Relaxed structures: Zn2SSe

Biaxial strain was applied to Zn2SSe in the (010) plane. Positive strain is tensile. Indices refer to the conventional cell of the ordered crystal (Pmn21). On the hexagonal axes of the simpler crystal in which S and Se aren't told apart, (010) is of the type {10-10}. The atoms and the rest of the lattice relaxed, so that the only stress is the imposed one.

Zn2SSe (Pmn21), relaxed in r2SCAN (our DFT code):
{"group": "Pmn2_1", "cell": {"a": 3.901, "b": 6.765, "c": 6.403}, "sites": [["S", "2a", 0, 0.4217, 0.123], ["Se", "2a", 0, 0.0881, 0.6276], ["Zn", "2a", 0, 0.0943, 0.0088], ["Zn", "2a", 0, 0.4266, 0.4906]]}

Zn2SSe (Pmn21), relaxed in PBE+D3(BJ) (VASP):
{"group": "Pmn2_1", "cell": {"a": 3.895, "b": 6.755, "c": 6.399}, "sites": [["S", "2a", 0, 0.4228, 0.123], ["Se", "2a", 0, 0.0881, 0.6279], ["Zn", "2a", 0, 0.0955, 0.0091], ["Zn", "2a", 0, 0.4265, 0.49]]}

Zn2SSe (Pmn21), relaxed in vdW-DF-cx (SIESTA):
{"group": "Pmn2_1", "cell": {"a": 3.93, "b": 6.831, "c": 6.452}, "sites": [["S", "2a", 0, 0.4216, 0.1225], ["Se", "2a", 0, 0.0895, 0.6278], ["Zn", "2a", 0, 0.0941, 0.0097], ["Zn", "2a", 0, 0.4277, 0.4899]]}

Zn2SSe (Pmn21), -0.8% biaxial strain in the (010) plane, relaxed in r2SCAN (our DFT code):
{"group": "Pmn2_1", "cell": {"a": 3.869, "b": 6.809, "c": 6.351}, "sites": [["S", "2a", 0, 0.4198, 0.1225], ["Se", "2a", 0, 0.0901, 0.6268], ["Zn", "2a", 0, 0.0942, 0.0095], ["Zn", "2a", 0, 0.4269, 0.4912]]}

Zn2SSe (Pmn21), -0.8% biaxial strain in the (010) plane, relaxed in PBEsol (our DFT code):
{"group": "Pmn2_1", "cell": {"a": 3.846, "b": 6.77, "c": 6.313}, "sites": [["S", "2a", 0, 0.4203, 0.1223], ["Se", "2a", 0, 0.0904, 0.6269], ["Zn", "2a", 0, 0.0948, 0.01], ["Zn", "2a", 0, 0.4271, 0.4908]]}

Zn2SSe (Pmn21), -0.8% biaxial strain in the (010) plane, relaxed in PBE+D3(BJ) (VASP):
{"group": "Pmn2_1", "cell": {"a": 3.863, "b": 6.801, "c": 6.348}, "sites": [["S", "2a", 0, 0.4206, 0.1225], ["Se", "2a", 0, 0.0904, 0.627], ["Zn", "2a", 0, 0.0952, 0.0099], ["Zn", "2a", 0, 0.4269, 0.4906]]}

Zn2SSe (Pmn21), -0.8% biaxial strain in the (010) plane, relaxed in vdW-DF-cx (SIESTA):
{"group": "Pmn2_1", "cell": {"a": 3.899, "b": 6.885, "c": 6.399}, "sites": [["S", "2a", 0, 0.4196, 0.122], ["Se", "2a", 0, 0.0916, 0.6268], ["Zn", "2a", 0, 0.0945, 0.0104], ["Zn", "2a", 0, 0.4279, 0.4907]]}

Zn2SSe (Pmn21), +0.8% biaxial strain in the (010) plane, relaxed in r2SCAN (our DFT code):
{"group": "Pmn2_1", "cell": {"a": 3.932, "b": 6.722, "c": 6.454}, "sites": [["S", "2a", 0, 0.4236, 0.1234], ["Se", "2a", 0, 0.0861, 0.6284], ["Zn", "2a", 0, 0.0944, 0.0082], ["Zn", "2a", 0, 0.4263, 0.4901]]}

Zn2SSe (Pmn21), +0.8% biaxial strain in the (010) plane, relaxed in PBEsol (our DFT code):
{"group": "Pmn2_1", "cell": {"a": 3.908, "b": 6.68, "c": 6.414}, "sites": [["S", "2a", 0, 0.4242, 0.1233], ["Se", "2a", 0, 0.0863, 0.6285], ["Zn", "2a", 0, 0.0949, 0.0086], ["Zn", "2a", 0, 0.4266, 0.4896]]}

Zn2SSe (Pmn21), +0.8% biaxial strain in the (010) plane, relaxed in PBE+D3(BJ) (VASP):
{"group": "Pmn2_1", "cell": {"a": 3.926, "b": 6.71, "c": 6.45}, "sites": [["S", "2a", 0, 0.4249, 0.1235], ["Se", "2a", 0, 0.086, 0.6287], ["Zn", "2a", 0, 0.0955, 0.0085], ["Zn", "2a", 0, 0.4262, 0.4893]]}

Zn2SSe (Pmn21), +0.8% biaxial strain in the (010) plane, relaxed in vdW-DF-cx (SIESTA):
{"group": "Pmn2_1", "cell": {"a": 3.962, "b": 6.778, "c": 6.502}, "sites": [["S", "2a", 0, 0.4243, 0.1232], ["Se", "2a", 0, 0.087, 0.6285], ["Zn", "2a", 0, 0.095, 0.009], ["Zn", "2a", 0, 0.4274, 0.4893]]}

Zn2SSe (Pmn21), +1.6% biaxial strain in the (010) plane, relaxed in r2SCAN (our DFT code):
{"group": "Pmn2_1", "cell": {"a": 3.963, "b": 6.681, "c": 6.505}, "sites": [["S", "2a", 0, 0.4254, 0.1238], ["Se", "2a", 0, 0.0841, 0.629], ["Zn", "2a", 0, 0.0944, 0.0076], ["Zn", "2a", 0, 0.4261, 0.4896]]}

Zn2SSe (Pmn21), +1.6% biaxial strain in the (010) plane, relaxed in PBEsol (our DFT code):
{"group": "Pmn2_1", "cell": {"a": 3.939, "b": 6.638, "c": 6.465}, "sites": [["S", "2a", 0, 0.4261, 0.1237], ["Se", "2a", 0, 0.0843, 0.6292], ["Zn", "2a", 0, 0.0949, 0.008], ["Zn", "2a", 0, 0.4264, 0.489]]}

Zn2SSe (Pmn21), +1.6% biaxial strain in the (010) plane, relaxed in PBE+D3(BJ) (VASP):
{"group": "Pmn2_1", "cell": {"a": 3.957, "b": 6.666, "c": 6.502}, "sites": [["S", "2a", 0, 0.4268, 0.1238], ["Se", "2a", 0, 0.084, 0.6296], ["Zn", "2a", 0, 0.0955, 0.008], ["Zn", "2a", 0, 0.426, 0.4886]]}

Zn2SSe (Pmn21), +1.6% biaxial strain in the (010) plane, relaxed in vdW-DF-cx (SIESTA):
{"group": "Pmn2_1", "cell": {"a": 3.993, "b": 6.734, "c": 6.554}, "sites": [["S", "2a", 0, 0.4262, 0.1233], ["Se", "2a", 0, 0.0853, 0.6295], ["Zn", "2a", 0, 0.0946, 0.0091], ["Zn", "2a", 0, 0.4274, 0.4881]]}

Zn2SSe (Pmn21), +1.6% biaxial strain in the (010) plane, other dimensions held, relaxed in r2SCAN (our DFT code):
{"group": "Pmn2_1", "cell": {"a": 3.963, "b": 6.765, "c": 6.505}, "sites": [["S", "2a", 0, 0.4234, 0.1233], ["Se", "2a", 0, 0.0857, 0.6283], ["Zn", "2a", 0, 0.0943, 0.008], ["Zn", "2a", 0, 0.4261, 0.4903]]}

Zn2SSe (Pmn21), +1.6% biaxial strain in the (010) plane, other dimensions held, relaxed in PBEsol (our DFT code):
{"group": "Pmn2_1", "cell": {"a": 3.939, "b": 6.724, "c": 6.465}, "sites": [["S", "2a", 0, 0.424, 0.1232], ["Se", "2a", 0, 0.086, 0.6285], ["Zn", "2a", 0, 0.0947, 0.0084], ["Zn", "2a", 0, 0.4264, 0.4899]]}

Zn2SSe (Pmn21), +1.6% biaxial strain in the (010) plane, other dimensions held, relaxed in PBE+D3(BJ) (VASP):
{"group": "Pmn2_1", "cell": {"a": 3.957, "b": 6.755, "c": 6.502}, "sites": [["S", "2a", 0, 0.4245, 0.1234], ["Se", "2a", 0, 0.0858, 0.6287], ["Zn", "2a", 0, 0.0952, 0.0084], ["Zn", "2a", 0, 0.4261, 0.4895]]}

Zn2SSe (Pmn21), +1.6% biaxial strain in the (010) plane, other dimensions held, relaxed in vdW-DF-cx (SIESTA):
{"group": "Pmn2_1", "cell": {"a": 3.993, "b": 6.83, "c": 6.554}, "sites": [["S", "2a", 0, 0.4233, 0.1229], ["Se", "2a", 0, 0.0874, 0.6286], ["Zn", "2a", 0, 0.0938, 0.0092], ["Zn", "2a", 0, 0.4278, 0.4893]]}
